Relaxed structures: ZnO

Hydrostatic pressure was applied to ZnO. The atoms and the lattice relaxed at each pressure.

ZnO (P42/mnm), at 1.5 GPa, relaxed in PBEsol (VASP):
{"group": "P4_2/mnm", "cell": {"a": 5.497, "c": 3.247}, "sites": [["O", "4f", 0.1823, 0.8177, 0.5], ["Zn", "4g", 0.1825, 0.1825, 0.5]]}

ZnO (P42/mnm), at 1.5 GPa, relaxed in LDA (SIESTA):
{"group": "P4_2/mnm", "cell": {"a": 5.405, "c": 3.221}, "sites": [["O", "4f", 0.1819, 0.8181, 0.5], ["Zn", "4g", 0.1839, 0.1839, 0.5]]}

ZnO (P42/mnm), at 3 GPa, relaxed in PBEsol (VASP):
{"group": "P4_2/mnm", "cell": {"a": 5.469, "c": 3.246}, "sites": [["O", "4f", 0.1828, 0.8172, 0.5], ["Zn", "4g", 0.1828, 0.1828, 0.5]]}

ZnO (P42/mnm), at 3 GPa, relaxed in LDA (SIESTA):
{"group": "P4_2/mnm", "cell": {"a": 5.376, "c": 3.224}, "sites": [["O", "4f", 0.1825, 0.8175, 0.5], ["Zn", "4g", 0.1843, 0.1843, 0.5]]}

ZnO (P42/mnm), at 4.5 GPa, relaxed in PBEsol (VASP):
{"group": "P4_2/mnm", "cell": {"a": 5.439, "c": 3.247}, "sites": [["O", "4f", 0.1834, 0.8166, 0.5], ["Zn", "4g", 0.1832, 0.1832, 0.5]]}

ZnO (P42/mnm), at 4.5 GPa, relaxed in LDA (SIESTA):
{"group": "P4_2/mnm", "cell": {"a": 5.342, "c": 3.231}, "sites": [["O", "4f", 0.1833, 0.8167, 0.5], ["Zn", "4g", 0.185, 0.185, 0.5]]}

ZnO (P42/mnm), at 6 GPa, relaxed in PBEsol (VASP):
{"group": "P4_2/mnm", "cell": {"a": 5.406, "c": 3.251}, "sites": [["O", "4f", 0.184, 0.816, 0.5], ["Zn", "4g", 0.1838, 0.1838, 0.5]]}

ZnO (P42/mnm), at 6 GPa, relaxed in LDA (SIESTA):
{"group": "P4_2/mnm", "cell": {"a": 5.309, "c": 3.239}, "sites": [["O", "4f", 0.1841, 0.8159, 0.5], ["Zn", "4g", 0.1857, 0.1857, 0.5]]}
